Na3TaNb2O9 (Amm2)

This crystal was modelled from K3TaNb2O9 (Pm; itself made from KNbO3 by substitution) by replacing K by Na.

How was it computed?
Structure relaxed by r2SCAN in the program VASP. Relaxed separately: PBEsol (VASP) and the machine-learned potential MACE-MPA-0+D3(BJ).

Computing times, on virtual CPUs of a shared server
Method | k-points | One run
r2SCAN (VASP) | 6×5×5 | not given
r2SCAN (GPAW) | 6×5×5 | 25 min on 8 CPUs
PBEsol (VASP) | 6×5×5 | not given
revTPSS (VASP) | 6×5×5 | not given
MACE-MPA-0+D3(BJ) | n/a | under 1 s on 1 CPU
One run is the wall time to compute the 15-atom cell from scratch, at fixed geometry with those k-points, plus any analysis of its bands, orbitals and charges, which differs between methods.

Where are the atoms?
The crystal is orthorhombic (Amm2). Its primitive cell in extended XYZ format, in Å:
15
Lattice="0 -3.9229 0 -2.7226 0 8.4276 -2.9239 0 -8.3599" pbc="T T T"
O -2.954 -1.961 2.797
O -1.527 0 1.352
O -4.351 0 1.447
O -0.16 -1.961 -0.042
O -4.364 0 -1.383
O -1.541 0 -1.418
O -3.017 -1.961 -2.792
O -1.595 0 -4.247
O -1.493 0 4.208
Na -2.632 -1.961 -0.026
Na -2.564 -1.961 5.612
Na -2.728 -1.961 -5.6
Nb -5.596 0 0.036
Nb -2.806 0 -2.806
Ta -2.756 0 2.795

What is known of its stability?
At 0 K, MACE-MPA-0+D3(BJ) finds a vibration that is very soft or unstable.

What does the calculation predict?
Band gap (eV): r2SCAN gives 2.59, PBEsol gives 2.05
Formation energy (eV/atom): r2SCAN gives −2.818, PBEsol gives −2.631, MACE-MPA-0+D3(BJ) gives −2.675
Volume per atom (Å³): r2SCAN gives 12.40, PBEsol gives 12.34, MACE-MPA-0+D3(BJ) gives 12.72
Harmonic-mean electron mass (m_e): r2SCAN gives 0.506, PBEsol gives 0.453

In r2SCAN the gap is indirect; the valence edge is mainly O p; the conduction edge is mainly Nb d and Ta d.